Relaxed structures: Li7NbO6

Biaxial strain was applied to Li7NbO6 in the (10-10) plane. Positive strain is tensile. Indices refer to the conventional cell of the ordered crystal (R3). The atoms and the rest of the lattice relaxed, so that the only stress is the imposed one.

Li7NbO6 (R3), +1% biaxial strain in the (10-10) plane, relaxed in PBEsol (VASP):
14
Lattice="-4.8895 -2.7915 1.5782 -4.8895 2.7909 1.5771 -4.895 0.0006 -3.1722" pbc="T T T"
O -6.097 0.666 -1.685
O -8.607 -1.177 -1.637
Li -8.125 0.64 -1.554
Li -6.599 -1.223 -1.525
Li -6.585 1.947 -0.302
O -8.601 2.044 -0.179
Nb -14.662 0.003 -0.019
Li -5.089 -0.022 -0.028
Li -8.095 -1.694 0.227
O -6.08 -1.831 0.251
Li -8.091 1.046 1.313
O -6.066 1.147 1.407
O -8.575 -0.831 1.809
Li -6.568 -0.716 1.798

Li7NbO6 (R3), +2% biaxial strain in the (10-10) plane, relaxed in PBEsol (VASP):
14
Lattice="-4.9362 -2.819 1.5614 -4.9362 2.8187 1.5607 -4.947 0.0004 -3.1552" pbc="T T T"
O -6.167 0.662 -1.679
O -8.707 -1.19 -1.632
Li -6.678 -1.225 -1.527
Li -8.228 0.647 -1.548
Li -6.65 1.965 -0.307
O -8.695 2.081 -0.172
Li -5.142 -0.047 -0.052
O -6.137 -1.86 0.237
Li -8.169 -1.718 0.222
Li -8.159 1.058 1.299
O -6.107 1.165 1.388
O -8.642 -0.818 1.789
Li -6.621 -0.725 1.777
Nb -9.858 0.006 3.117

Li7NbO6 (R3), +3% biaxial strain in the (10-10) plane, relaxed in PBEsol (VASP):
14
Lattice="-4.9829 -2.8465 1.5453 -4.9829 2.8465 1.5452 -4.9988 0 -3.1402" pbc="T T T"
O -6.235 0.659 -1.674
O -8.805 -1.204 -1.628
Li -6.755 -1.228 -1.53
Li -8.331 0.654 -1.543
Li -6.712 1.982 -0.313
O -8.79 2.116 -0.167
Li -5.193 -0.072 -0.075
O -6.192 -1.888 0.223
Li -8.246 -1.742 0.216
Li -8.231 1.07 1.285
O -6.148 1.184 1.371
O -8.711 -0.806 1.77
Li -6.676 -0.735 1.756
Nb -9.95 0.009 3.084

Li7NbO6 (R3), +3% biaxial strain in the (10-10) plane, other dimensions held, relaxed in PBEsol (VASP):
14
Lattice="-4.9882 -2.8465 1.5956 -4.9882 2.8465 1.5956 -4.9882 0 -3.1911" pbc="T T T"
O -6.208 0.662 -1.701
O -8.783 -1.219 -1.635
Li -8.304 0.647 -1.563
Li -6.728 -1.241 -1.541
Li -6.712 1.988 -0.29
O -8.778 2.101 -0.172
Nb -14.942 0.005 -0.004
Li -5.222 -0.035 -0.038
Li -8.258 -1.734 0.249
O -6.19 -1.877 0.27
Li -8.257 1.076 1.337
O -6.165 1.19 1.419
O -8.739 -0.822 1.848
Li -6.689 -0.741 1.82
